EuAg3Ga (I4mm)

This crystal was derived from BaZn3Ga (I4mm) by replacing Zn by Ag, then replacing Ba by Eu.

How was it computed?
The geometry is from PBEsol (our DFT code, 420 eV cutoff) under symmetry constraints. Values from the hybrid HSE06 (our DFT code) follow a separate relaxation.

Computing times, on virtual CPUs of a shared AMD EPYC server
Method | k-points | One run
PBEsol (our DFT code) | 8×8×8 | 68 s on 1 CPU
r2SCAN (our DFT code) | 8×8×8 | 78 s on 1 CPU
HSE06 (our DFT code) | 7×7×7 | 84 s on 8 CPUs
One run is the wall time to compute the 5-atom cell from scratch, at fixed geometry with those k-points, plus any analysis of its bands, orbitals and charges, which differs between methods.

The cell's proportions changed by 36% as it relaxed. PBEsol: This metal's shear constants change too much with the k-mesh or smearing to give. PBEsol: Without U the 4f levels lie too near the Fermi level. HSE06: An open 4f shell can settle in one of several states, which need not be the lowest. HSE06 tends to make a metal's bands too wide and its moments too large, so a GGA is often nearer to measurement. Bulk EuAg3Ga was computed with parallel spins. At its relaxed geometry under PBEsol, the lower of two antiparallel starts ends within 15 meV per magnetic atom, so the true order is left open.

Where are the atoms?
data_EuAg3Ga
_symmetry_space_group_name_H-M 'I4mm'
_symmetry_Int_Tables_number 107
_cell_length_a 4.157
_cell_length_b 4.157
_cell_length_c 11.938
_cell_angle_alpha 90
_cell_angle_beta 90
_cell_angle_gamma 90
loop_
_atom_site_label
_atom_site_fract_x
_atom_site_fract_y
_atom_site_fract_z
Ag1 0 0 0.6021
Ag2 0 0.5 0.2564
Ga1 0 0 0.3886
Eu1 0 0 0.998

What is known of its stability?
At 0 K, PBEsol finds no imaginary vibration at the zone centre.

What does the calculation predict?
Formation energy (eV/atom): PBEsol gives −0.247, HSE06 gives −0.212
Spin moment per atom (μB): PBEsol gives 1.42, HSE06 gives 1.44
Volume per atom (Å³): PBEsol gives 20.63, HSE06 gives 22.91
Bulk modulus (GPa): PBEsol gives 72

It has no band gap in PBEsol, and the states at the Fermi level are mainly Eu f. It has none in HSE06 either. r2SCAN-L in the program VASP has no result, as it failed a test of convergence.